Crystal record: Nb4Ge3Sn (Pm)

Nb4Ge3Sn was modelled from Si4Ge3Sn (Pm; itself made from Ge by substitution) by replacing Si by Nb.

We optimised the atoms and lattice with plane-wave r2SCAN, keeping the symmetry. For comparison we relaxed it with the hybrid HSE06, PBEsol and the hybrid HSEsol+SOC.

Computing times, on virtual CPUs of a shared AMD EPYC server
Method | k-points | One run
r2SCAN | 5×8×5 | 93 s on 1 CPU
PBEsol | 5×8×5 | 50 s on 1 CPU
r2SCAN+SOC | 5×8×5 | 2.5 min on 2 CPUs
HSE06 | 5×8×5 | 1.7 min on 4 CPUs
HSEsol+SOC | 5×8×5 | 4.6 min on 16 CPUs
One run is the wall time to compute the 8-atom cell from scratch, at fixed geometry with those k-points, plus any analysis of its bands, orbitals and charges, which differs between methods.

An atom moved by 2.0 Å as the cell relaxed, so its bonds may not be those that it was built with. The cell's proportions changed by 66% as it relaxed. A machine-learned potential finds that this structure, once disturbed, distorts and gains at least 96 meV per atom. HSE06 tends to make a metal's bands too wide and its moments too large, so a GGA is often nearer to measurement. HSEsol+SOC tends to make a metal's bands too wide and its moments too large, so a GGA is often nearer to measurement. HSEsol is HSE06's screened hybrid on PBEsol in place of PBE. The density of states is a broadened average over interpolated bands, and can be 20% or more from the value at the Fermi level itself.

Monoclinic, Pm (No. 6), with a = 7.226 Å, b = 2.874 Å, c = 7.522 Å, β = 95.5°
Nb 1a (0.944, 0, 0.549), 1a (0.261, 0, 0.333), 1b (0.311, 1/2, 0.701), 1a (0.995, 0, 0.917)
Ge 1a (0.630, 0, 0.802), 1b (0.938, 1/2, 0.220), 1b (0.320, 1/2, 0.041)
Sn 1b (0.602, 1/2, 0.436)

Property | r2SCAN | HSE06 | PBEsol | HSEsol+SOC
Formation energy (eV/atom) | 0.035 | −0.012 | −0.018 | n/a
Volume per atom (Å³) | 19.44 | 19.20 | 18.70 | 18.71
Density of states at E_F (states/eV per atom) | 0.61 | 0.45 | 0.64 | 0.45
Highest phonon at Γ (cm⁻¹) | 281 | 292 | 281 | n/a

It has no band gap in r2SCAN, and the states at the Fermi level are mainly Nb d. It has none in HSE06 or HSEsol+SOC either.

At 0 K, r2SCAN finds it unstable, with imaginary vibration at the zone centre (down to 90i cm⁻¹). In r2SCAN it is unstable against its elements.